Relaxed structures: SrPtCuGa2

Biaxial strain was applied to SrPtCuGa2 in the (001) plane. Positive strain is tensile. Indices refer to the conventional cell of the ordered crystal (P4/nmm). The atoms and the rest of the lattice relaxed, so that the only stress is the imposed one.

SrPtCuGa2 (P4/nmm), relaxed in PBEsol:
{"group": "P4/nmm", "origin": 2, "cell": {"a": 4.369, "c": 9.942}, "sites": [["Cu", "2a", 0.25, 0.75, 0], ["Ga", "2b", 0.25, 0.75, 0.5], ["Ga", "2c", 0.25, 0.25, 0.1138], ["Pt", "2c", 0.25, 0.25, 0.3673], ["Sr", "2c", 0.25, 0.25, 0.7553]]}

SrPtCuGa2 (P4/nmm), relaxed in r2SCAN+D3(BJ)-ATM:
{"group": "P4/nmm", "origin": 2, "cell": {"a": 4.393, "c": 9.91}, "sites": [["Cu", "2a", 0.25, 0.75, 0], ["Ga", "2b", 0.25, 0.75, 0.5], ["Ga", "2c", 0.25, 0.25, 0.1126], ["Pt", "2c", 0.25, 0.25, 0.3674], ["Sr", "2c", 0.25, 0.25, 0.7553]]}

SrPtCuGa2 (P4/nmm), relaxed in HSE06:
{"group": "P4/nmm", "origin": 2, "cell": {"a": 4.501, "c": 9.688}, "sites": [["Cu", "2a", 0.25, 0.75, 0], ["Ga", "2b", 0.25, 0.75, 0.5], ["Ga", "2c", 0.25, 0.25, 0.112], ["Pt", "2c", 0.25, 0.25, 0.3701], ["Sr", "2c", 0.25, 0.25, 0.7547]]}

SrPtCuGa2 (P4/nmm), +0.5% biaxial strain in the (001) plane, relaxed in r2SCAN:
{"group": "P4/nmm", "origin": 2, "cell": {"a": 4.431, "c": 9.877}, "sites": [["Cu", "2a", 0.25, 0.75, 0], ["Ga", "2b", 0.25, 0.75, 0.5], ["Ga", "2c", 0.25, 0.25, 0.1122], ["Pt", "2c", 0.25, 0.25, 0.3684], ["Sr", "2c", 0.25, 0.25, 0.7552]]}

SrPtCuGa2 (P4/nmm), +0.5% biaxial strain in the (001) plane, relaxed in PBEsol:
{"group": "P4/nmm", "origin": 2, "cell": {"a": 4.391, "c": 9.865}, "sites": [["Cu", "2a", 0.25, 0.75, 0], ["Ga", "2b", 0.25, 0.75, 0.5], ["Ga", "2c", 0.25, 0.25, 0.1129], ["Pt", "2c", 0.25, 0.25, 0.3678], ["Sr", "2c", 0.25, 0.25, 0.7553]]}

SrPtCuGa2 (P4/nmm), +0.5% biaxial strain in the (001) plane, relaxed in r2SCAN+D3(BJ)-ATM:
{"group": "P4/nmm", "origin": 2, "cell": {"a": 4.413, "c": 9.836}, "sites": [["Cu", "2a", 0.25, 0.75, 0], ["Ga", "2b", 0.25, 0.75, 0.5], ["Ga", "2c", 0.25, 0.25, 0.1117], ["Pt", "2c", 0.25, 0.25, 0.3677], ["Sr", "2c", 0.25, 0.25, 0.7554]]}

SrPtCuGa2 (P4/nmm), +0.5% biaxial strain in the (001) plane, relaxed in HSE06:
{"group": "P4/nmm", "origin": 2, "cell": {"a": 4.524, "c": 9.621}, "sites": [["Cu", "2a", 0.25, 0.75, 0], ["Ga", "2b", 0.25, 0.75, 0.5], ["Ga", "2c", 0.25, 0.25, 0.1121], ["Pt", "2c", 0.25, 0.25, 0.3716], ["Sr", "2c", 0.25, 0.25, 0.7549]]}

SrPtCuGa2 (P4/nmm), +1% biaxial strain in the (001) plane, relaxed in r2SCAN:
{"group": "P4/nmm", "origin": 2, "cell": {"a": 4.453, "c": 9.803}, "sites": [["Cu", "2a", 0.25, 0.75, 0], ["Ga", "2b", 0.25, 0.75, 0.5], ["Ga", "2c", 0.25, 0.25, 0.1115], ["Pt", "2c", 0.25, 0.25, 0.3689], ["Sr", "2c", 0.25, 0.25, 0.7552]]}

SrPtCuGa2 (P4/nmm), +1% biaxial strain in the (001) plane, relaxed in PBEsol:
{"group": "P4/nmm", "origin": 2, "cell": {"a": 4.413, "c": 9.789}, "sites": [["Cu", "2a", 0.25, 0.75, 0], ["Ga", "2b", 0.25, 0.75, 0.5], ["Ga", "2c", 0.25, 0.25, 0.1121], ["Pt", "2c", 0.25, 0.25, 0.3683], ["Sr", "2c", 0.25, 0.25, 0.7553]]}

SrPtCuGa2 (P4/nmm), +1% biaxial strain in the (001) plane, relaxed in r2SCAN+D3(BJ)-ATM:
{"group": "P4/nmm", "origin": 2, "cell": {"a": 4.435, "c": 9.762}, "sites": [["Cu", "2a", 0.25, 0.75, 0], ["Ga", "2b", 0.25, 0.75, 0.5], ["Ga", "2c", 0.25, 0.25, 0.1109], ["Pt", "2c", 0.25, 0.25, 0.3682], ["Sr", "2c", 0.25, 0.25, 0.7554]]}

SrPtCuGa2 (P4/nmm), +1% biaxial strain in the (001) plane, relaxed in HSE06:
{"group": "P4/nmm", "origin": 2, "cell": {"a": 4.547, "c": 9.563}, "sites": [["Cu", "2a", 0.25, 0.75, 0], ["Ga", "2b", 0.25, 0.75, 0.5], ["Ga", "2c", 0.25, 0.25, 0.1125], ["Pt", "2c", 0.25, 0.25, 0.3732], ["Sr", "2c", 0.25, 0.25, 0.755]]}

SrPtCuGa2 (P4/nmm), +1.5% biaxial strain in the (001) plane, relaxed in r2SCAN:
{"group": "P4/nmm", "origin": 2, "cell": {"a": 4.475, "c": 9.736}, "sites": [["Cu", "2a", 0.25, 0.75, 0], ["Ga", "2b", 0.25, 0.75, 0.5], ["Ga", "2c", 0.25, 0.25, 0.1109], ["Pt", "2c", 0.25, 0.25, 0.3695], ["Sr", "2c", 0.25, 0.25, 0.7552]]}

SrPtCuGa2 (P4/nmm), +1.5% biaxial strain in the (001) plane, relaxed in PBEsol:
{"group": "P4/nmm", "origin": 2, "cell": {"a": 4.435, "c": 9.715}, "sites": [["Cu", "2a", 0.25, 0.75, 0], ["Ga", "2b", 0.25, 0.75, 0.5], ["Ga", "2c", 0.25, 0.25, 0.1113], ["Pt", "2c", 0.25, 0.25, 0.3688], ["Sr", "2c", 0.25, 0.25, 0.7554]]}

SrPtCuGa2 (P4/nmm), +1.5% biaxial strain in the (001) plane, relaxed in r2SCAN+D3(BJ)-ATM:
{"group": "P4/nmm", "origin": 2, "cell": {"a": 4.457, "c": 9.694}, "sites": [["Cu", "2a", 0.25, 0.75, 0], ["Ga", "2b", 0.25, 0.75, 0.5], ["Ga", "2c", 0.25, 0.25, 0.1103], ["Pt", "2c", 0.25, 0.25, 0.3688], ["Sr", "2c", 0.25, 0.25, 0.7553]]}

SrPtCuGa2 (P4/nmm), +1.5% biaxial strain in the (001) plane, relaxed in HSE06:
{"group": "P4/nmm", "origin": 2, "cell": {"a": 4.569, "c": 9.505}, "sites": [["Cu", "2a", 0.25, 0.75, 0], ["Ga", "2b", 0.25, 0.75, 0.5], ["Ga", "2c", 0.25, 0.25, 0.113], ["Pt", "2c", 0.25, 0.25, 0.3749], ["Sr", "2c", 0.25, 0.25, 0.7552]]}

SrPtCuGa2 (P4/nmm), +1.5% biaxial strain in the (001) plane, other dimensions held, relaxed in r2SCAN:
{"group": "P4/nmm", "origin": 2, "cell": {"a": 4.475, "c": 9.958}, "sites": [["Cu", "2a", 0.25, 0.75, 0], ["Ga", "2b", 0.25, 0.75, 0.5], ["Ga", "2c", 0.25, 0.25, 0.1131], ["Pt", "2c", 0.25, 0.25, 0.3698], ["Sr", "2c", 0.25, 0.25, 0.7548]]}

SrPtCuGa2 (P4/nmm), +1.5% biaxial strain in the (001) plane, other dimensions held, relaxed in PBEsol:
{"group": "P4/nmm", "origin": 2, "cell": {"a": 4.435, "c": 9.942}, "sites": [["Cu", "2a", 0.25, 0.75, 0], ["Ga", "2b", 0.25, 0.75, 0.5], ["Ga", "2c", 0.25, 0.25, 0.1137], ["Pt", "2c", 0.25, 0.25, 0.3691], ["Sr", "2c", 0.25, 0.25, 0.7549]]}

SrPtCuGa2 (P4/nmm), +1.5% biaxial strain in the (001) plane, other dimensions held, relaxed in r2SCAN+D3(BJ)-ATM:
{"group": "P4/nmm", "origin": 2, "cell": {"a": 4.457, "c": 9.918}, "sites": [["Cu", "2a", 0.25, 0.75, 0], ["Ga", "2b", 0.25, 0.75, 0.5], ["Ga", "2c", 0.25, 0.25, 0.1126], ["Pt", "2c", 0.25, 0.25, 0.3691], ["Sr", "2c", 0.25, 0.25, 0.7549]]}

SrPtCuGa2 (P4/nmm), +1.5% biaxial strain in the (001) plane, other dimensions held, relaxed in HSE06:
{"group": "P4/nmm", "origin": 2, "cell": {"a": 4.569, "c": 9.684}, "sites": [["Cu", "2a", 0.25, 0.75, 0], ["Ga", "2b", 0.25, 0.75, 0.5], ["Ga", "2c", 0.25, 0.25, 0.1137], ["Pt", "2c", 0.25, 0.25, 0.3737], ["Sr", "2c", 0.25, 0.25, 0.7548]]}
